Crystal record: Ba2CdAuZn4 (Pm)

This crystal was modelled from CaAuZn2 (Cmcm) by replacing 50% of the Au by Cd in an ordered pattern, then replacing Ca by Ba.

VASP relaxed the cell in r2SCAN, with PBE PAW potentials (Zn, Cd, Ba_sv_GW, Au), a 520 eV cutoff, Gaussian smearing of 0.1 eV. A copy was also relaxed with PBEsol (VASP) and the machine-learned potential PET-MAD-S 1.6.

Computing times, on virtual CPUs of a shared Intel Xeon server
Method | k-points | One run
r2SCAN (VASP) | 9×6×8 | not given
r2SCAN (GPAW) | 9×6×8 | 8.6 min on 8 CPUs
PBEsol (VASP) | 9×6×8 | not given
rMS-RPBEl (VASP) | 9×6×8 | not given
PET-MAD-S 1.6 | n/a | under 1 s on 1 CPU
One run is the wall time to compute the 8-atom cell from scratch, at fixed geometry with those k-points, plus any analysis of its bands, orbitals and charges, which differs between methods.

To within 0.02 Å, the relaxed crystal has the higher symmetry Amm2. In a test of crystals so near a higher symmetry, about one in twenty had stopped over 1 meV per atom short of its minimum. The density of states is a broadened average over interpolated bands, and can be 20% or more from the value at the Fermi level itself.

The crystal is monoclinic (Pm). Its primitive cell in POSCAR format:
Ba2CdAuZn4
1.0
-5.0043 -0.0024 0
0 0 7.0313
2.5044 5.4813 0
Ba Zn Cd Au
2 4 1 1
Direct
0.0956 0.25 0.1915
0.9044 0.75 0.8087
0.3855 0.07 0.7705
0.6185 0.929 0.2367
0.6185 0.571 0.2367
0.3855 0.43 0.7705
0.7917 0.25 0.5834
0.2005 0.75 0.4021

At 0 K, PET-MAD-S 1.6 finds it unstable, with imaginary vibration in a supercell of 64 atoms (down to 29i cm⁻¹).

Method | Formation energy (eV/atom) | Volume per atom (Å³) | Density of states at E_F (states/eV per atom)
r2SCAN | −0.280 | 24.10 | 0.62
PBEsol | −0.256 | 22.88 | 0.63
PET-MAD-S 1.6 | −0.297 | 24.35 | n/a

It has no band gap in r2SCAN.